Relaxed structures: Nb3Sn

The outermost plane of Sn on both faces of a (111) film of Nb3Sn was replaced by Zn, Ga or Au. The film has 12 atoms in its cell. They relaxed, at the in-plane lattice that an earlier step gave it.

A (111) film of Nb3Sn, about 7 Å thick, relaxed in PBEsol (GPAW):
12
Lattice="5.897 0 0 -2.9485 5.107 0 0 0 17.8178" pbc="T T F"
Sn 2.949 1.702 6.183
Nb 0 1.662 6.625
Nb -1.509 4.276 6.625
Nb 1.509 4.276 6.625
Nb 1.474 0.851 8.909
Nb 4.423 0.851 8.909
Sn 0 3.405 8.909
Nb 2.949 3.405 8.909
Nb 2.949 0.041 11.193
Nb 1.509 2.533 11.193
Nb 4.388 2.533 11.193
Sn 0 0 11.635

A (111) film of Nb3Sn, about 7 Å thick, with Zn for the outermost Sn, relaxed in PBEsol (GPAW):
12
Lattice="5.897 0 0 -2.9485 5.107 0 0 0 18.4551" pbc="T T F"
Zn 2.949 1.702 6.826
Nb 0 1.651 6.983
Nb -1.519 4.282 6.983
Nb 1.519 4.282 6.983
Nb 1.474 0.851 9.228
Nb 4.423 0.851 9.228
Sn 0 3.405 9.228
Nb 2.949 3.405 9.228
Nb 2.949 0.052 11.472
Nb 1.519 2.528 11.472
Nb 4.378 2.528 11.472
Zn 0 0 11.629

A (111) film of Nb3Sn, about 7 Å thick, with Ga for the outermost Sn, relaxed in PBEsol (GPAW):
12
Lattice="5.897 0 0 -2.9485 5.107 0 0 0 18.4551" pbc="T T F"
Ga 2.949 1.702 6.697
Nb 0 1.64 6.977
Nb -1.529 4.287 6.977
Nb 1.529 4.287 6.977
Nb 1.474 0.851 9.228
Nb 4.423 0.851 9.228
Sn 0 3.405 9.228
Nb 2.949 3.405 9.228
Nb 2.949 0.063 11.479
Nb 1.529 2.522 11.479
Nb 4.368 2.522 11.479
Ga 0 0 11.758

A (111) film of Nb3Sn, about 7 Å thick, with Au for the outermost Sn, relaxed in PBEsol (GPAW):
12
Lattice="5.897 0 0 -2.9485 5.107 0 0 0 18.4551" pbc="T T F"
Au 2.949 1.702 6.851
Nb 0 1.676 6.952
Nb -1.497 4.269 6.952
Nb 1.497 4.269 6.952
Nb 1.474 0.851 9.228
Nb 4.423 0.851 9.228
Sn 0 3.405 9.228
Nb 2.949 3.405 9.228
Nb 2.949 0.026 11.503
Nb 1.497 2.541 11.503
Nb 4.4 2.541 11.503
Au 0 0 11.604
